Relaxed structures: SrMgZn2Ga2

In SrMgZn2Ga2, a fraction x of the Zn atoms was replaced by Au. Every composition used one cell of 12 atoms with 4 of these sites, and the atoms and the lattice relaxed.

SrMgZn2Ga2 (C2/m), relaxed in r2SCAN (VASP):
{"group": "C2/m", "cell": {"a": 7.569, "b": 4.363, "c": 7.482, "beta": 90.06}, "sites": [["Ga", "4i", 0.1656, 0.5, 0.7097], ["Mg", "2c", 0, 0, 0.5], ["Sr", "2a", 0, 0, 0], ["Zn", "4i", 0.1669, 0.5, 0.3082]]}

SrMgZn2Ga2 (C2/m), relaxed in PBEsol (GPAW):
{"group": "C2/m", "cell": {"a": 7.571, "b": 4.365, "c": 7.375, "beta": 90.05}, "sites": [["Ga", "4i", 0.1658, 0.5, 0.7127], ["Mg", "2c", 0, 0, 0.5], ["Sr", "2a", 0, 0, 0], ["Zn", "4i", 0.1668, 0.5, 0.305]]}

Sr2Mg2Zn3AuGa4 (Cm), relaxed in PBEsol (GPAW):
{"group": "Cm", "cell": {"a": 16.565, "b": 4.384, "c": 7.634, "beta": 117.38}, "sites": [["Au", "2a", 0.161, 0, 0.4961], ["Ga", "2a", 0.1419, 0, 0.8133], ["Ga", "2a", 0.1447, 0.5, 0.3051], ["Ga", "2a", 0.3496, 0.5, 0.1845], ["Ga", "2a", 0.3567, 0, 0.6903], ["Mg", "2a", 0.2477, 0.5, 0.7457], ["Mg", "2a", 0.2495, 0, 0.2519], ["Sr", "2a", 0.0006, 0.5, 0.4956], ["Sr", "2a", 0.4993, 0.5, 0.0038], ["Zn", "2a", 0.1523, 0.5, 0.9841], ["Zn", "2a", 0.3458, 0, 0.0117], ["Zn", "2a", 0.351, 0.5, 0.5181]]}

SrMgZnAuGa2 (C2/m), relaxed in PBEsol (GPAW):
{"group": "C2/m", "cell": {"a": 16.534, "b": 4.437, "c": 7.613, "beta": 117.23}, "sites": [["Au", "4i", 0.0878, 0, 0.4207], ["Ga", "4i", 0.0976, 0.5, 0.257], ["Ga", "4i", 0.109, 0, 0.7793], ["Mg", "2a", 0, 0, 0], ["Mg", "2d", 0, 0.5, 0.5], ["Sr", "4i", 0.2492, 0.5, 0.7373], ["Zn", "4i", 0.1031, 0.5, 0.933]]}

Sr2Mg2ZnAu3Ga4 (Cm), relaxed in PBEsol (GPAW):
{"group": "Cm", "cell": {"a": 16.595, "b": 4.438, "c": 7.698, "beta": 117.6}, "sites": [["Au", "2a", 0.1544, 0, 0.4879], ["Au", "2a", 0.1606, 0.5, 0.9935], ["Au", "2a", 0.3416, 0.5, 0.5075], ["Ga", "2a", 0.1428, 0.5, 0.3083], ["Ga", "2a", 0.151, 0, 0.8185], ["Ga", "2a", 0.35, 0, 0.6887], ["Ga", "2a", 0.3525, 0.5, 0.181], ["Mg", "2a", 0.2474, 0.5, 0.7434], ["Mg", "2a", 0.2494, 0, 0.2535], ["Sr", "2a", 0.0004, 0, 0.994], ["Sr", "2a", 0.4998, 0, 0.5061], ["Zn", "2a", 0.35, 0, 0.0176]]}

SrMgAu2Ga2 (C2/m), relaxed in r2SCAN (VASP):
{"group": "C2/m", "cell": {"a": 7.718, "b": 4.461, "c": 7.455, "beta": 90.13}, "sites": [["Au", "4i", 0.1675, 0.5, 0.3127], ["Ga", "4i", 0.1659, 0.5, 0.6988], ["Mg", "2c", 0, 0, 0.5], ["Sr", "2a", 0, 0, 0]]}

SrMgAu2Ga2 (C2/m), relaxed in PBEsol (GPAW):
{"group": "C2/m", "cell": {"a": 7.728, "b": 4.466, "c": 7.347, "beta": 90.12}, "sites": [["Au", "4i", 0.1676, 0.5, 0.312], ["Ga", "4i", 0.1657, 0.5, 0.7017], ["Mg", "2c", 0, 0, 0.5], ["Sr", "2a", 0, 0, 0]]}
